Triclinic RbSeO4F from first principles

This crystal was built from RbSO4F (P-1) by replacing S by Se.

Structure relaxed by PBEsol in the program VASP. Also run on that structure: the hybrid HSE06 (VASP) and r2SCAN (VASP). Relaxed separately: the machine-learned potential SevenNet-l3i5.

Computing times, on virtual CPUs of a shared Intel Xeon server
Method | k-points | One run
PBEsol (VASP) | 5×5×4 | 3.5 min on 4 CPUs
r2SCAN (VASP) | 5×5×4 | 7.2 min on 4 CPUs
HSE06 (VASP) | 3×3×2 | 2.2 min on 16 CPUs
M08-SO (VASP) | 3×3×2 | 2.8 min on 16 CPUs
HSE06+BSE (VASP) | 4×4×3 | 17 min on 16 CPUs
SevenNet-l3i5 | n/a | under 1 s on 1 CPU
One run is the wall time to compute the 14-atom cell from scratch, at fixed geometry with those k-points, plus any analysis of its bands, orbitals and charges, which differs between methods. The time of a method with +BSE in its name includes its semilocal bands and screening, but not the run whose gap it borrows.

Triclinic, P-1 (No. 2), with a = 5.620 Å, b = 6.032 Å, c = 7.803 Å, α = 101.8°, β = 107.6°, γ = 95.0°
O 2i (0.181, 0.136, 0.895), 2i (0.263, 0.377, 0.646), 2i (0.328, 0.660, 0.065), 2i (0.534, 0.027, 0.323)
F 2i (0.772, 0.159, 0.456)
Se 2i (0.380, 0.236, 0.803)
Rb 2i (0.108, 0.329, 0.245)

Rb has 1 F at 3.10 and 7 O at 2.89 to 3.12 Å; Se has 4 O at 1.63 to 1.87 Å.

At 0 K, SevenNet-l3i5 finds no imaginary vibration in a supercell of 56 atoms.

Property | Method and value
Band gap (eV) | PBEsol gives 2.96, HSE06 gives 5.28, r2SCAN gives 3.61
Formation energy (eV/atom) | PBEsol gives −0.916, SevenNet-l3i5 gives −0.864
Volume per atom (Å³) | PBEsol gives 17.39, SevenNet-l3i5 gives 18.54
Bulk modulus (GPa) | SevenNet-l3i5 gives 10
Harmonic-mean electron mass (m_e) | PBEsol gives 2.829, r2SCAN gives 2.832

In PBEsol the gap is nearly direct; the valence edge is mainly O p; the conduction edge is mainly O p and F p. M08-SO typically makes a semiconductor's gap 1.7 eV too wide. The hybrid M08-SO in the program VASP disagrees on the band gap, giving 9.01 eV. Excitons were added by the Bethe-Salpeter equation (HSE06+BSE, in VASP), on r2SCAN bands moved rigidly to the gap of HSE06. In tests, such excitons' binding energies lay 10 to 90% above those of published calculations. The ions are held still. In a polar crystal their screening weakens the real binding, at times severalfold if it is well under 1 eV. HSE06's gap is often 1 to 3 eV too narrow in a wide-gap crystal, and about 1 eV in a thin film, which puts the excitons too low by as much, and an index up to 15% too high. In HSE06+BSE, the lowest direct exciton's binding energy is 4.81 eV and the lowest bright exciton's energy is 3.89 eV. The binding energy counts from the smallest direct gap, and that exciton is dark or weak.